Relaxed structures: MoN

In MoN, one Mo atom in 18 was replaced by Zr or Cd. All runs used one cell of 36 atoms, in which the atoms and the lattice relaxed.

MoN (P3m1), relaxed in HSE03:
{"group": "P3m1", "cell": {"a": 2.843, "c": 2.819}, "sites": [["Mo", "1a", 0, 0, 0.9998], ["N", "1c", "2/3", "1/3", 0.5002]]}

Zr substituting for Mo in MoN (P3m1), 1 in 18, relaxed in r2SCAN:
{"group": "R3m", "cell": {"a": 8.625, "c": 17.072}, "sites": [["Mo", "3a", 0, 0, 0.0004], ["Mo", "3a", 0, 0, 0.1664], ["Mo", "3a", 0, 0, 0.3331], ["Mo", "3a", 0, 0, 0.4992], ["Mo", "3a", 0, 0, 0.8349], ["Mo", "18c", 0, 0.333, 0.1666], ["Mo", "18c", 0.0041, 0.3336, 0.9999], ["N", "9b", 0.2202, 0.4403, 0.2489], ["N", "9b", 0.2203, 0.4406, 0.4191], ["N", "9b", 0.2216, 0.1108, 0.2478], ["N", "9b", 0.2217, 0.1109, 0.4171], ["N", "9b", 0.222, 0.111, 0.0826], ["N", "9b", 0.2221, 0.1111, 0.9175], ["Zr", "3a", 0, 0, 0.6671]]}

Zr substituting for Mo in MoN (P3m1), 1 in 18, relaxed in PBEsol:
{"group": "R3m", "cell": {"a": 8.573, "c": 16.974}, "sites": [["Mo", "3a", 0, 0, 0.1681], ["Mo", "3a", 0, 0, 0.3337], ["Mo", "3a", 0, 0, 0.4997], ["Mo", "3a", 0, 0, 0.6664], ["Mo", "3a", 0, 0, 0.8326], ["Mo", "18c", 0, 0.333, 0.5], ["Mo", "18c", 0.0039, 0.3338, 0.3333], ["N", "9b", 0.22, 0.44, 0.5823], ["N", "9b", 0.2202, 0.4403, 0.7522], ["N", "9b", 0.2216, 0.1108, 0.5814], ["N", "9b", 0.2217, 0.1108, 0.7505], ["N", "9b", 0.2221, 0.1111, 0.4159], ["N", "9b", 0.2222, 0.1111, 0.2507], ["Zr", "3a", 0, 0, 0.0004]]}

Zr substituting for Mo in MoN (P3m1), 1 in 18, relaxed in HSE06:
{"group": "R3m", "cell": {"a": 8.561, "c": 16.947}, "sites": [["Mo", "3a", 0, 0, 0.0004], ["Mo", "3a", 0, 0, 0.1667], ["Mo", "3a", 0, 0, 0.3335], ["Mo", "3a", 0, 0, 0.4996], ["Mo", "3a", 0, 0, 0.8348], ["Mo", "18c", 0.0005, 0.3338, 0.8332], ["Mo", "18c", 0.0044, 0.3336, 0.9999], ["N", "9b", 0.22, 0.44, 0.2491], ["N", "9b", 0.2202, 0.4404, 0.4193], ["N", "9b", 0.2214, 0.1107, 0.4172], ["N", "9b", 0.2215, 0.1108, 0.2474], ["N", "9b", 0.222, 0.111, 0.0822], ["N", "9b", 0.2221, 0.111, 0.9178], ["Zr", "3a", 0, 0, 0.6673]]}

Zr substituting for Mo in MoN (P3m1), 1 in 18, relaxed in HSE03:
{"group": "R3m", "cell": {"a": 8.567, "c": 16.956}, "sites": [["Mo", "3a", 0, 0, 0.1681], ["Mo", "3a", 0, 0, 0.3337], ["Mo", "3a", 0, 0, 0.4999], ["Mo", "3a", 0, 0, 0.6667], ["Mo", "3a", 0, 0, 0.8328], ["Mo", "18c", 0.0005, 0.3338, 0.1666], ["Mo", "18c", 0.0044, 0.3337, 0.3332], ["N", "9b", 0.22, 0.4401, 0.5823], ["N", "9b", 0.2202, 0.4404, 0.7526], ["N", "9b", 0.2215, 0.1108, 0.7505], ["N", "9b", 0.2215, 0.1108, 0.5809], ["N", "9b", 0.222, 0.111, 0.4157], ["N", "9b", 0.2221, 0.111, 0.251], ["Zr", "3a", 0, 0, 0.0006]]}

Cd substituting for Mo in MoN (P3m1), 1 in 18, relaxed in r2SCAN:
{"group": "R3m", "cell": {"a": 8.623, "c": 17.153}, "sites": [["Cd", "3a", 0, 0, 0.668], ["Mo", "3a", 0, 0, 0.001], ["Mo", "3a", 0, 0, 0.1657], ["Mo", "3a", 0, 0, 0.334], ["Mo", "3a", 0, 0, 0.5005], ["Mo", "3a", 0, 0, 0.8358], ["Mo", "18c", 0.0003, 0.3409, 0.6661], ["Mo", "18c", 0.0008, 0.335, 0.833], ["N", "9b", 0.2176, 0.4352, 0.2432], ["N", "9b", 0.2182, 0.4365, 0.4257], ["N", "9b", 0.2199, 0.11, 0.2463], ["N", "9b", 0.22, 0.11, 0.4164], ["N", "9b", 0.2219, 0.4439, 0.7488], ["N", "9b", 0.2222, 0.1111, 0.9198]]}

Cd substituting for Mo in MoN (P3m1), 1 in 18, relaxed in PBEsol:
{"group": "R3m", "cell": {"a": 8.572, "c": 17.043}, "sites": [["Cd", "3a", 0, 0, 0.0011], ["Mo", "3a", 0, 0, 0.1688], ["Mo", "3a", 0, 0, 0.334], ["Mo", "3a", 0, 0, 0.4991], ["Mo", "3a", 0, 0, 0.6673], ["Mo", "3a", 0, 0, 0.8338], ["Mo", "18c", 0.0007, 0.3324, 0.4997], ["Mo", "18c", 0.0066, 0.3334, 0.3329], ["N", "9b", 0.2172, 0.4345, 0.5768], ["N", "9b", 0.218, 0.4361, 0.7585], ["N", "9b", 0.22, 0.11, 0.5801], ["N", "9b", 0.2202, 0.1101, 0.75], ["N", "9b", 0.222, 0.444, 0.082], ["N", "9b", 0.2221, 0.4442, 0.9194]]}

Cd substituting for Mo in MoN (P3m1), 1 in 18, relaxed in HSE06:
{"group": "R3m", "cell": {"a": 8.558, "c": 17.044}, "sites": [["Cd", "3a", 0, 0, 0.6685], ["Mo", "3a", 0, 0, 0.0016], ["Mo", "3a", 0, 0, 0.166], ["Mo", "3a", 0, 0, 0.3351], ["Mo", "3a", 0, 0, 0.5014], ["Mo", "3a", 0, 0, 0.836], ["Mo", "18c", 0.0001, 0.3418, 0.6657], ["Mo", "18c", 0.0009, 0.3324, 0.1661], ["N", "9b", 0.2174, 0.4349, 0.2436], ["N", "9b", 0.2181, 0.4363, 0.426], ["N", "9b", 0.2192, 0.1096, 0.4167], ["N", "9b", 0.2199, 0.1099, 0.2453], ["N", "9b", 0.2217, 0.1109, 0.92], ["N", "9b", 0.2218, 0.4436, 0.7487]]}

Cd substituting for Mo in MoN (P3m1), 1 in 18, relaxed in HSE03:
{"group": "R3m", "cell": {"a": 8.565, "c": 17.048}, "sites": [["Cd", "3a", 0, 0, 0.6683], ["Mo", "3a", 0, 0, 0.0013], ["Mo", "3a", 0, 0, 0.1658], ["Mo", "3a", 0, 0, 0.3347], ["Mo", "3a", 0, 0, 0.501], ["Mo", "3a", 0, 0, 0.8359], ["Mo", "18c", 0, 0.3415, 0.6658], ["Mo", "18c", 0.0008, 0.3324, 0.1662], ["N", "9b", 0.2175, 0.4349, 0.2435], ["N", "9b", 0.2181, 0.4362, 0.4258], ["N", "9b", 0.2195, 0.1098, "5/12"], ["N", "9b", 0.2199, 0.1099, 0.2456], ["N", "9b", 0.2218, 0.4437, 0.7488], ["N", "9b", 0.2219, 0.111, 0.9199]]}
